Crystal record: NbIrAgAl (F-43m)

This crystal was built from NbIrCuAl (F-43m) by replacing Cu by Ag.

We optimised the atoms and lattice with plane-wave r2SCAN in our DFT code, keeping the symmetry. We then ran MN15-L (VASP) on the result. For comparison we relaxed it with PBEsol (VASP) and the machine-learned potential PET-OMat-S.

Computing times, on virtual CPUs of a shared AMD EPYC server
Method | k-points | One run
r2SCAN (our DFT code) | 11×11×11 | 33 s on 1 CPU
r2SCAN (VASP) | 11×11×11 | not given
PBEsol (VASP) | 11×11×11 | not given
MN15-L (VASP) | 11×11×11 | not given
r2SCAN (our DFT code, second run) | 11×11×11 | 22 s on 1 CPU
HSE06 (our DFT code) | 9×9×9 | 40 s on 4 CPUs
HISS (our DFT code) | 9×9×9 | 46 s on 4 CPUs
RPA@PBEsol (VASP) | n/a | not given
PET-OMat-S | n/a | under 1 s on 1 CPU
PBEsol+DMFT (w2dynamics) | 16×16×16 | not given
One run is the wall time to compute the 4-atom cell from scratch, at fixed geometry with those k-points, plus any analysis of its bands, orbitals and charges, which differs between methods. The RPA's time for a cell covers about twenty starts of its program, on the primitive cell and several k-meshes, which count as one run. DMFT's k-points and times are for primitive cells, which can have fewer atoms, and one run covers its bands and all the iterations of its loop.

A machine-learned potential finds that this structure, once disturbed, distorts and gains at least 10 meV per atom. The Fermi velocity is from interpolated bands, which at times puts it 10 to 20% too low. MN15-L is a nonseparable meta-GGA of the Minnesota family, fitted mostly to molecules. The density of states is a broadened average over interpolated bands, and can be 20% or more from the value at the Fermi level itself.

The crystal is cubic (F-43m). Its primitive cell in POSCAR format:
NbIrAgAl
1.0
0 3.1687 3.1687
3.1687 0 3.1687
3.1687 3.1687 0
Al Ag Nb Ir
1 1 1 1
Direct
0.5 0.5 0.5
0.25 0.25 0.25
0 0 0
0.75 0.75 0.75

Formation energy (eV/atom): r2SCAN gives −0.332, PBEsol gives −0.299, PET-OMat-S gives −0.273
Volume per atom (Å³): r2SCAN gives 15.91, PBEsol gives 15.65, PET-OMat-S gives 16.25
Bulk modulus (GPa): PET-OMat-S gives 181
Density of states at E_F (states/eV per atom): r2SCAN gives 0.28, PBEsol gives 0.42, MN15-L gives 0.36
Shear modulus (GPa): PET-OMat-S gives 21
Highest phonon at Γ (cm⁻¹): r2SCAN gives 254, PBEsol gives 256, PET-OMat-S gives 239
Mean Fermi velocity (10⁵ m/s): r2SCAN gives 1.7, PBEsol gives 1.9, MN15-L gives 1.7

It has no band gap in r2SCAN, and the states at the Fermi level are mainly Nb d and Ir d. Dynamical mean-field theory (PBEsol+DMFT in w2dynamics; U = 3 eV and J = 0.48 eV on Nb d) describes the paramagnet at 600 K. Such results depend on U and J. The paramagnet is a Fermi liquid. It has a mass enhancement of 1.1 and no large unscreened d moment.

At 0 K, r2SCAN finds no imaginary vibration at the zone centre, though local-orbital optB88-vdW in the program CP2K finds almost no stiffness against one strain. The RPA's numerical error is about 5 meV per atom in a crystal with a clear gap and 15 in one without (40 in a magnetic metal), or at times three times that, so it doesn't resolve smaller differences. In RPA@PBEsol (VASP), at the r2SCAN geometry and so with some strain energy, this crystal's formation energy from the elements is −0.320 eV/atom.